Relaxed structures: Mg2As2O7

Films of Mg2As2O7 with (110) faces were cut to different thicknesses. Each has the bulk's composition, and bare surfaces. The in-plane lattice was held at the bulk's, and all atoms relaxed.

The (110) surface of Mg2As2O7 (C2/m), 5.1 Å film, relaxed in r2SCAN (VASP):
11
Lattice="4.7832 -0.021 0 -0.7208 5.3252 0 0 0 17.1703" pbc="T T F"
O 3.861 1.064 6.515
O 0.958 3.341 6.476
Mg 2.271 4.698 7.197
As -0.143 2.362 7.269
O 3.548 3.399 8.046
O 0.69 1.594 8.585
O 1.895 5.093 9.124
As 1.524 0.826 9.901
Mg 3.172 3.794 9.973
O 2.303 2.103 10.656
O -0.298 5.172 10.695

The (110) surface of Mg2As2O7 (C2/m), 10.2 Å film, relaxed in r2SCAN (VASP):
22
Lattice="4.7832 -0.021 0 -0.7208 5.3252 0 0 0 22.266" pbc="T T F"
O 0.88 3.44 6.4
O 3.967 1.035 6.735
Mg 2.293 4.65 7.225
As -0.093 2.442 7.335
O 3.581 3.409 8.172
O 1.099 1.933 8.519
O 1.627 4.896 9.06
As 1.463 0.811 9.78
Mg 3.046 3.72 10.181
O 0.06 0.208 10.475
O 2.376 1.82 10.767
O -0.305 2.962 11.499
O 2.011 4.574 11.791
Mg 3.809 1.04 12.085
As 0.608 3.971 12.486
O -0.276 5.211 13.206
O 0.973 2.849 13.747
O 3.274 1.352 14.094
As 2.164 2.339 14.931
Mg 4.561 0.111 15.041
O 2.888 3.725 15.531
O 1.192 1.342 15.866

The (110) surface of Mg2As2O7 (C2/m), 15.3 Å film, relaxed in r2SCAN (VASP):
33
Lattice="4.7832 -0.021 0 -0.7208 5.3252 0 0 0 27.3618" pbc="T T F"
O 0.851 3.477 6.388
O 3.952 1.09 6.705
Mg 2.252 4.718 7.172
As -0.139 2.502 7.326
O 3.511 3.473 8.128
O 0.963 2.051 8.61
O 1.586 5.011 8.983
As 1.436 0.875 9.789
Mg 2.997 3.784 10.144
O 0.055 0.23 10.513
O 2.357 1.911 10.742
O -0.367 2.989 11.624
O 1.866 4.729 11.619
Mg 3.749 1.06 12.092
As 0.569 4.09 12.477
O -0.358 5.23 13.297
O 1.381 3.188 13.681
O 3.12 1.146 14.065
As 2.193 2.285 14.885
Mg 3.796 5.294 15.27
O 0.896 1.646 15.742
O 3.129 3.387 15.738
O 0.405 4.464 16.62
O 3.427 0.82 16.848
Mg -0.235 2.591 17.218
As 2.047 0.176 17.573
O 1.176 1.365 18.378
O 1.799 4.325 18.752
O 4.034 2.881 19.234
As 2.901 3.873 20.035
Mg 0.51 1.658 20.19
O 3.593 5.265 20.657
O 1.91 2.899 20.974
